Relaxed structures: In3Ga3AlSb7

A uniaxial stress strained In3Ga3AlSb7 along [0001]. Positive strain is tensile. Indices refer to the conventional cell of the ordered crystal (R3m). The atoms and the rest of the lattice relaxed, so that the only stress is the imposed one.

In3Ga3AlSb7 (R3m), relaxed in PBE (VASP):
{"group": "R3m", "cell": {"a": 4.526, "c": 77.675}, "sites": [["Al", "3a", 0, 0, 0.5705], ["Ga", "3a", 0, 0, 0.429], ["Ga", "3a", 0, 0, 0.8582], ["Ga", "3a", 0, 0, 0.9997], ["In", "3a", 0, 0, 0.1434], ["In", "3a", 0, 0, 0.2849], ["In", "3a", 0, 0, 0.7141], ["Sb", "3a", 0, 0, 0.1065], ["Sb", "3a", 0, 0, 0.2479], ["Sb", "3a", 0, 0, 0.3943], ["Sb", "3a", 0, 0, 0.5357], ["Sb", "3a", 0, 0, 0.6772], ["Sb", "3a", 0, 0, 0.8236], ["Sb", "3a", 0, 0, 0.9651]]}

In3Ga3AlSb7 (R3m), relaxed in LAK (VASP):
{"group": "R3m", "cell": {"a": 4.564, "c": 78.363}, "sites": [["Al", "3a", 0, 0, 0.5705], ["Ga", "3a", 0, 0, 0.429], ["Ga", "3a", 0, 0, 0.8581], ["Ga", "3a", 0, 0, 0.9995], ["In", "3a", 0, 0, 0.1434], ["In", "3a", 0, 0, 0.2849], ["In", "3a", 0, 0, 0.7142], ["Sb", "3a", 0, 0, 0.1065], ["Sb", "3a", 0, 0, 0.248], ["Sb", "3a", 0, 0, 0.3944], ["Sb", "3a", 0, 0, 0.5358], ["Sb", "3a", 0, 0, 0.6772], ["Sb", "3a", 0, 0, 0.8235], ["Sb", "3a", 0, 0, 0.965]]}

In3Ga3AlSb7 (R3m), -1% uniaxial strain along [0001], relaxed in PBE (VASP):
{"group": "R3m", "cell": {"a": 4.536, "c": 76.898}, "sites": [["Al", "3a", 0, 0, 0.5706], ["Ga", "3a", 0, 0, 0.429], ["Ga", "3a", 0, 0, 0.8583], ["Ga", "3a", 0, 0, 0.9998], ["In", "3a", 0, 0, 0.1434], ["In", "3a", 0, 0, 0.285], ["In", "3a", 0, 0, 0.7142], ["Sb", "3a", 0, 0, 0.1064], ["Sb", "3a", 0, 0, 0.2478], ["Sb", "3a", 0, 0, 0.3942], ["Sb", "3a", 0, 0, 0.5356], ["Sb", "3a", 0, 0, 0.6771], ["Sb", "3a", 0, 0, 0.8235], ["Sb", "3a", 0, 0, 0.965]]}

In3Ga3AlSb7 (R3m), -1% uniaxial strain along [0001], relaxed in LAK (VASP):
{"group": "R3m", "cell": {"a": 4.574, "c": 77.587}, "sites": [["Al", "3a", 0, 0, 0.5705], ["Ga", "3a", 0, 0, 0.429], ["Ga", "3a", 0, 0, 0.8581], ["Ga", "3a", 0, 0, 0.9998], ["In", "3a", 0, 0, 0.1434], ["In", "3a", 0, 0, 0.285], ["In", "3a", 0, 0, 0.7144], ["Sb", "3a", 0, 0, 0.1064], ["Sb", "3a", 0, 0, 0.2478], ["Sb", "3a", 0, 0, 0.3943], ["Sb", "3a", 0, 0, 0.5357], ["Sb", "3a", 0, 0, 0.6773], ["Sb", "3a", 0, 0, 0.8234], ["Sb", "3a", 0, 0, 0.965]]}

In3Ga3AlSb7 (R3m), -2% uniaxial strain along [0001], relaxed in PBE (VASP):
{"group": "R3m", "cell": {"a": 4.546, "c": 76.121}, "sites": [["Al", "3a", 0, 0, 0.4293], ["Ga", "3a", 0, 0, 0.0001], ["Ga", "3a", 0, 0, 0.1416], ["Ga", "3a", 0, 0, 0.5708], ["In", "3a", 0, 0, 0.2857], ["In", "3a", 0, 0, 0.7149], ["In", "3a", 0, 0, 0.8565], ["Sb", "3a", 0, 0, 0.0351], ["Sb", "3a", 0, 0, 0.1766], ["Sb", "3a", 0, 0, 0.323], ["Sb", "3a", 0, 0, 0.4645], ["Sb", "3a", 0, 0, 0.6059], ["Sb", "3a", 0, 0, 0.7523], ["Sb", "3a", 0, 0, 0.8937]]}

In3Ga3AlSb7 (R3m), -2% uniaxial strain along [0001], relaxed in LAK (VASP):
{"group": "R3m", "cell": {"a": 4.583, "c": 76.803}, "sites": [["Al", "3a", 0, 0, 0.5707], ["Ga", "3a", 0, 0, 0.429], ["Ga", "3a", 0, 0, 0.8581], ["Ga", "3a", 0, 0, 0.9999], ["In", "3a", 0, 0, 0.1435], ["In", "3a", 0, 0, 0.2851], ["In", "3a", 0, 0, 0.7145], ["Sb", "3a", 0, 0, 0.1063], ["Sb", "3a", 0, 0, 0.2478], ["Sb", "3a", 0, 0, 0.3942], ["Sb", "3a", 0, 0, 0.5356], ["Sb", "3a", 0, 0, 0.6772], ["Sb", "3a", 0, 0, 0.8232], ["Sb", "3a", 0, 0, 0.9649]]}

In3Ga3AlSb7 (R3m), -3% uniaxial strain along [0001], relaxed in PBE (VASP):
{"group": "R3m", "cell": {"a": 4.557, "c": 75.344}, "sites": [["Al", "3a", 0, 0, 0.5708], ["Ga", "3a", 0, 0, 0], ["Ga", "3a", 0, 0, 0.4293], ["Ga", "3a", 0, 0, 0.8585], ["In", "3a", 0, 0, 0.1436], ["In", "3a", 0, 0, 0.2852], ["In", "3a", 0, 0, 0.7144], ["Sb", "3a", 0, 0, 0.1062], ["Sb", "3a", 0, 0, 0.2476], ["Sb", "3a", 0, 0, 0.394], ["Sb", "3a", 0, 0, 0.5354], ["Sb", "3a", 0, 0, 0.6769], ["Sb", "3a", 0, 0, 0.8233], ["Sb", "3a", 0, 0, 0.9648]]}

In3Ga3AlSb7 (R3m), -3% uniaxial strain along [0001], relaxed in LAK (VASP):
{"group": "R3m", "cell": {"a": 4.593, "c": 76.02}, "sites": [["Al", "3a", 0, 0, 0.4294], ["Ga", "3a", 0, 0, 0.0001], ["Ga", "3a", 0, 0, 0.1418], ["Ga", "3a", 0, 0, 0.5706], ["In", "3a", 0, 0, 0.2854], ["In", "3a", 0, 0, 0.7149], ["In", "3a", 0, 0, 0.8563], ["Sb", "3a", 0, 0, 0.0353], ["Sb", "3a", 0, 0, 0.1768], ["Sb", "3a", 0, 0, 0.3229], ["Sb", "3a", 0, 0, 0.4646], ["Sb", "3a", 0, 0, 0.6058], ["Sb", "3a", 0, 0, 0.7524], ["Sb", "3a", 0, 0, 0.8937]]}

In3Ga3AlSb7 (R3m), -3% uniaxial strain along [0001], other dimensions held, relaxed in PBE (VASP):
{"group": "R3m", "cell": {"a": 4.526, "c": 75.344}, "sites": [["Al", "3a", 0, 0, 0.4292], ["Ga", "3a", 0, 0, 0], ["Ga", "3a", 0, 0, 0.1416], ["Ga", "3a", 0, 0, 0.5708], ["In", "3a", 0, 0, 0.2857], ["In", "3a", 0, 0, 0.7149], ["In", "3a", 0, 0, 0.8564], ["Sb", "3a", 0, 0, 0.0352], ["Sb", "3a", 0, 0, 0.1767], ["Sb", "3a", 0, 0, 0.323], ["Sb", "3a", 0, 0, 0.4645], ["Sb", "3a", 0, 0, 0.6059], ["Sb", "3a", 0, 0, 0.7524], ["Sb", "3a", 0, 0, 0.8938]]}

In3Ga3AlSb7 (R3m), -3% uniaxial strain along [0001], other dimensions held, relaxed in LAK (VASP):
{"group": "R3m", "cell": {"a": 4.564, "c": 76.02}, "sites": [["Al", "3a", 0, 0, 0.4294], ["Ga", "3a", 0, 0, 0.0001], ["Ga", "3a", 0, 0, 0.1418], ["Ga", "3a", 0, 0, 0.5706], ["In", "3a", 0, 0, 0.2855], ["In", "3a", 0, 0, 0.715], ["In", "3a", 0, 0, 0.8564], ["Sb", "3a", 0, 0, 0.0352], ["Sb", "3a", 0, 0, 0.1767], ["Sb", "3a", 0, 0, 0.3229], ["Sb", "3a", 0, 0, 0.4646], ["Sb", "3a", 0, 0, 0.6057], ["Sb", "3a", 0, 0, 0.7524], ["Sb", "3a", 0, 0, 0.8937]]}
